Relaxed structures: La2ScIn9

Biaxial strain was applied to La2ScIn9 in the (0001) plane. Positive strain is tensile. Indices refer to the conventional cell of the ordered crystal (P-3m1). On the cubic axes of the simpler crystal in which Sc and La aren't told apart, (0001) is of the type {111}. The atoms and the rest of the lattice relaxed, so that the only stress is the imposed one.

La2ScIn9 (P-3m1), +1% biaxial strain in the (0001) plane, relaxed in PBEsol (VASP):
{"group": "P-3m1", "cell": {"a": 6.617, "c": 7.953}, "sites": [["In", "3f", 0, 0.5, 0.5], ["In", "6i", 0.1628, 0.3257, 0.8213], ["La", "2d", "1/3", "2/3", 0.1572], ["Sc", "1b", 0, 0, 0.5]]}

La2ScIn9 (P-3m1), +2% biaxial strain in the (0001) plane, relaxed in PBEsol (VASP):
{"group": "P-3m1", "cell": {"a": 6.683, "c": 7.892}, "sites": [["In", "3f", 0, 0.5, 0.5], ["In", "6i", 0.1623, 0.3246, 0.8213], ["La", "2d", "1/3", "2/3", 0.1573], ["Sc", "1b", 0, 0, 0.5]]}

La2ScIn9 (P-3m1), +3% biaxial strain in the (0001) plane, relaxed in PBEsol (VASP):
{"group": "P-3m1", "cell": {"a": 6.749, "c": 7.818}, "sites": [["In", "3f", 0, 0.5, 0.5], ["In", "6i", 0.1614, 0.3229, 0.8216], ["La", "2d", "1/3", "2/3", 0.1575], ["Sc", "1b", 0, 0, 0.5]]}

La2ScIn9 (P-3m1), +3% biaxial strain in the (0001) plane, other dimensions held, relaxed in PBEsol (VASP):
{"group": "P-3m1", "cell": {"a": 6.749, "c": 8.008}, "sites": [["In", "3f", 0, 0.5, 0.5], ["In", "6i", 0.1624, 0.3247, 0.8208], ["La", "2d", "1/3", "2/3", 0.1569], ["Sc", "1b", 0, 0, 0.5]]}
